Monoclinic SrCa3Ir2Au2In8 from first principles

SrCa3Ir2Au2In8 was built from Sr2IrAuIn4 (Amm2) by replacing 75% of the Sr by Ca in an ordered pattern.

The geometry is from r2SCAN (our DFT code, 500 eV cutoff) under symmetry constraints. Values from the hybrid HSE06 (our DFT code) and PBEsol (our DFT code) follow a separate relaxation.

Computing times, on virtual CPUs of a shared AMD EPYC server
Method | k-points | One run
r2SCAN (our DFT code) | 6×6×6 | 4 min on 4 CPUs
r2SCAN (VASP) | 6×6×6 | not given
PBEsol (our DFT code) | 6×6×6 | 2.7 min on 2 CPUs
r2SCAN+SOC (our DFT code) | 6×6×6 | 3.7 min on 8 CPUs
HISS (our DFT code) | 6×6×6 | 2.3 min on 16 CPUs
HSE06 (our DFT code) | 6×6×6 | 2.4 min on 16 CPUs
One run is the wall time to compute the 16-atom cell from scratch, at fixed geometry with those k-points, plus any analysis of its bands, orbitals and charges, which differs between methods.

HSE06 tends to make a metal's bands too wide and its moments too large, so a GGA is often nearer to measurement. The density of states is a broadened average over interpolated bands, and can be 20% or more from the value at the Fermi level itself.

The crystal is monoclinic (Cm). Its primitive cell in extended XYZ format, in Å:
16
Lattice="0 2.2365 -5.3521 0 -6.6915 -5.3446 -7.8749 -4.464 0.0037" pbc="T T T"
Ca -0.002 0.001 -0.037
Ca -7.873 -6.691 -5.382
Ca -3.937 -2.236 -3.958
Sr -3.937 -6.692 -3.969
In -6.391 -6.717 -8.48
In -6.377 -4.433 -3.122
In -1.484 -0.025 -3.135
In -1.498 -4.433 -3.122
In -5.598 -8.931 -6.239
In -5.56 -4.446 -6.22
In -2.277 -2.239 -0.895
In -2.315 -4.446 -6.22
Ir -0.036 -4.456 -7.729
Ir -7.839 -6.693 -2.377
Au -3.937 -6.731 -7.063
Au -3.937 -2.191 -6.978

Formation energy (eV/atom): r2SCAN gives −0.596, HSE06 gives −0.549, PBEsol gives −0.511
Volume per atom (Å³): r2SCAN gives 23.51, HSE06 gives 23.66, PBEsol gives 22.90
Density of states within 0.4 eV of E_F (states/eV per atom): r2SCAN gives 0.43, HSE06 gives 0.37, PBEsol gives 0.45

It has no band gap in r2SCAN. It has none in HISS or HSE06 either.

At 0 K, the machine-learned potential PET-OMat-S finds no imaginary vibration in a supercell of 64 atoms.